Relaxed structures: V6MoRh

In V6MoRh, every V atom was replaced by Ta or W. Each began in the structure of V6MoRh, and the atoms and the lattice relaxed within its symmetry.

V6MoRh (Cmmm), relaxed in PBEsol (our DFT code):
{"group": "Cmmm", "cell": {"a": 5.953, "b": 8.485, "c": 4.181}, "sites": [["Mo", "2a", 0, 0, 0], ["Rh", "2b", 0, 0.5, 0], ["V", "4e", 0.25, 0.25, 0], ["V", "4h", 0.2436, 0, 0.5], ["V", "4j", 0, 0.2512, 0.5]]}

V6MoRh (Cmmm), relaxed in optPBE-vdW (VASP):
{"group": "Cmmm", "cell": {"a": 6.033, "b": 8.598, "c": 4.237}, "sites": [["Mo", "2a", 0, 0, 0], ["Rh", "2b", 0, 0.5, 0], ["V", "4e", 0.25, 0.25, 0], ["V", "4h", 0.2435, 0, 0.5], ["V", "4j", 0, 0.2508, 0.5]]}

V6MoRh (Cmmm), relaxed in LDA (GPAW):
{"group": "Cmmm", "cell": {"a": 5.905, "b": 8.411, "c": 4.147}, "sites": [["Mo", "2a", 0, 0, 0], ["Rh", "2b", 0, 0.5, 0], ["V", "4e", 0.25, 0.25, 0], ["V", "4h", 0.2434, 0, 0.5], ["V", "4j", 0, 0.2514, 0.5]]}

V6MoRh (Cmmm), relaxed in r2SCAN+SOC (our DFT code):
{"group": "Cmmm", "cell": {"a": 5.995, "b": 8.555, "c": 4.2}, "sites": [["Mo", "2a", 0, 0, 0], ["Rh", "2b", 0, 0.5, 0], ["V", "4e", 0.25, 0.25, 0], ["V", "4h", 0.2437, 0, 0.5], ["V", "4j", 0, 0.2508, 0.5]]}

V6MoRh (Cmmm), relaxed in HSE06 (our DFT code):
{"group": "Cmmm", "cell": {"a": 5.968, "b": 8.571, "c": 4.148}, "sites": [["Mo", "2a", 0, 0, 0], ["Rh", "2b", 0, 0.5, 0], ["V", "4e", 0.25, 0.25, 0], ["V", "4h", 0.244, 0, 0.5], ["V", "4j", 0, 0.2499, 0.5]]}

V6MoRh (Cmmm), relaxed in HISS (our DFT code):
{"group": "Cmmm", "cell": {"a": 5.928, "b": 8.818, "c": 4.044}, "sites": [["Mo", "2a", 0, 0, 0], ["Rh", "2b", 0, 0.5, 0], ["V", "4e", 0.25, 0.25, 0], ["V", "4h", 0.2439, 0, 0.5], ["V", "4j", 0, 0.2497, 0.5]]}

Ta6MoRh (Cmmm), relaxed in PBEsol (our DFT code):
{"group": "Cmmm", "cell": {"a": 6.425, "b": 9.167, "c": 4.53}, "sites": [["Mo", "2a", 0, 0, 0], ["Rh", "2b", 0, 0.5, 0], ["Ta", "4e", 0.25, 0.25, 0], ["Ta", "4h", 0.245, 0, 0.5], ["Ta", "4j", 0, 0.2506, 0.5]]}

Ta6MoRh (Cmmm), relaxed in optPBE-vdW (VASP):
{"group": "Cmmm", "cell": {"a": 6.51, "b": 9.292, "c": 4.592}, "sites": [["Mo", "2a", 0, 0, 0], ["Rh", "2b", 0, 0.5, 0], ["Ta", "4e", 0.25, 0.25, 0], ["Ta", "4h", 0.2445, 0, 0.5], ["Ta", "4j", 0, 0.2504, 0.5]]}

Ta6MoRh (Cmmm), relaxed in LDA (GPAW):
{"group": "Cmmm", "cell": {"a": 6.377, "b": 9.088, "c": 4.495}, "sites": [["Mo", "2a", 0, 0, 0], ["Rh", "2b", 0, 0.5, 0], ["Ta", "4e", 0.25, 0.25, 0], ["Ta", "4h", 0.2449, 0, 0.5], ["Ta", "4j", 0, 0.2507, 0.5]]}

Ta6MoRh (Cmmm), relaxed in r2SCAN+SOC (our DFT code):
{"group": "Cmmm", "cell": {"a": 6.455, "b": 9.229, "c": 4.559}, "sites": [["Mo", "2a", 0, 0, 0], ["Rh", "2b", 0, 0.5, 0], ["Ta", "4e", 0.25, 0.25, 0], ["Ta", "4h", 0.2448, 0, 0.5], ["Ta", "4j", 0, 0.2504, 0.5]]}

Ta6MoRh (Cmmm), relaxed in HSE06 (our DFT code):
{"group": "Cmmm", "cell": {"a": 6.446, "b": 9.238, "c": 4.555}, "sites": [["Mo", "2a", 0, 0, 0], ["Rh", "2b", 0, 0.5, 0], ["Ta", "4e", 0.25, 0.25, 0], ["Ta", "4h", 0.2437, 0, 0.5], ["Ta", "4j", 0, 0.2499, 0.5]]}

Ta6MoRh (Cmmm), relaxed in HISS (our DFT code):
{"group": "Cmmm", "cell": {"a": 6.415, "b": 9.263, "c": 4.553}, "sites": [["Mo", "2a", 0, 0, 0], ["Rh", "2b", 0, 0.5, 0], ["Ta", "4e", 0.25, 0.25, 0], ["Ta", "4h", 0.243, 0, 0.5], ["Ta", "4j", 0, 0.2498, 0.5]]}

W6MoRh (Cmmm), relaxed in PBEsol (our DFT code):
{"group": "Cmmm", "cell": {"a": 6.262, "b": 8.88, "c": 4.434}, "sites": [["Mo", "2a", 0, 0, 0], ["Rh", "2b", 0, 0.5, 0], ["W", "4e", 0.25, 0.25, 0], ["W", "4h", 0.2426, 0, 0.5], ["W", "4j", 0, 0.2562, 0.5]]}

W6MoRh (Cmmm), relaxed in r2SCAN+SOC (our DFT code):
{"group": "Cmmm", "cell": {"a": 6.289, "b": 8.925, "c": 4.459}, "sites": [["Mo", "2a", 0, 0, 0], ["Rh", "2b", 0, 0.5, 0], ["W", "4e", 0.25, 0.25, 0], ["W", "4h", 0.2433, 0, 0.5], ["W", "4j", 0, 0.2559, 0.5]]}

W6MoRh (Cmmm), relaxed in HSE06 (our DFT code):
{"group": "Cmmm", "cell": {"a": 6.275, "b": 8.898, "c": 4.445}, "sites": [["Mo", "2a", 0, 0, 0], ["Rh", "2b", 0, 0.5, 0], ["W", "4e", 0.25, 0.25, 0], ["W", "4h", 0.2435, 0, 0.5], ["W", "4j", 0, 0.2561, 0.5]]}

W6MoRh (Cmmm), relaxed in HISS (our DFT code):
{"group": "Cmmm", "cell": {"a": 6.246, "b": 8.901, "c": 4.437}, "sites": [["Mo", "2a", 0, 0, 0], ["Rh", "2b", 0, 0.5, 0], ["W", "4e", 0.25, 0.25, 0], ["W", "4h", 0.2441, 0, 0.5], ["W", "4j", 0, 0.2558, 0.5]]}

Ta6MoRh (Cmmm), held on the lattice of V6MoRh, relaxed in r2SCAN (our DFT code):
{"group": "Cmmm", "cell": {"a": 5.995, "b": 8.552, "c": 4.204}, "sites": [["Mo", "2a", 0, 0, 0], ["Rh", "2b", 0, 0.5, 0], ["Ta", "4e", 0.25, 0.25, 0], ["Ta", "4h", 0.2455, 0, 0.5], ["Ta", "4j", 0, 0.253, 0.5]]}

Ta6MoRh (Cmmm), held on the lattice of V6MoRh, relaxed in PBEsol (our DFT code):
{"group": "Cmmm", "cell": {"a": 5.953, "b": 8.485, "c": 4.181}, "sites": [["Mo", "2a", 0, 0, 0], ["Rh", "2b", 0, 0.5, 0], ["Ta", "4e", 0.25, 0.25, 0], ["Ta", "4h", 0.2457, 0, 0.5], ["Ta", "4j", 0, 0.2529, 0.5]]}

Ta6MoRh (Cmmm), held on the lattice of V6MoRh, relaxed in r2SCAN+SOC (our DFT code):
{"group": "Cmmm", "cell": {"a": 5.995, "b": 8.555, "c": 4.2}, "sites": [["Mo", "2a", 0, 0, 0], ["Rh", "2b", 0, 0.5, 0], ["Ta", "4e", 0.25, 0.25, 0], ["Ta", "4h", 0.2457, 0, 0.5], ["Ta", "4j", 0, 0.2528, 0.5]]}

Ta6MoRh (Cmmm), held on the lattice of V6MoRh, relaxed in HSE06 (our DFT code):
{"group": "Cmmm", "cell": {"a": 5.968, "b": 8.572, "c": 4.148}, "sites": [["Mo", "2a", 0, 0, 0], ["Rh", "2b", 0, 0.5, 0], ["Ta", "4e", 0.25, 0.25, 0], ["Ta", "4h", 0.2446, 0, 0.5], ["Ta", "4j", 0, 0.2533, 0.5]]}

Ta6MoRh (Cmmm), held on the lattice of V6MoRh, relaxed in HISS (our DFT code):
{"group": "Cmmm", "cell": {"a": 5.928, "b": 8.819, "c": 4.044}, "sites": [["Mo", "2a", 0, 0, 0], ["Rh", "2b", 0, 0.5, 0], ["Ta", "4e", 0.25, 0.25, 0], ["Ta", "4h", 0.2449, 0, 0.5], ["Ta", "4j", 0, 0.2525, 0.5]]}
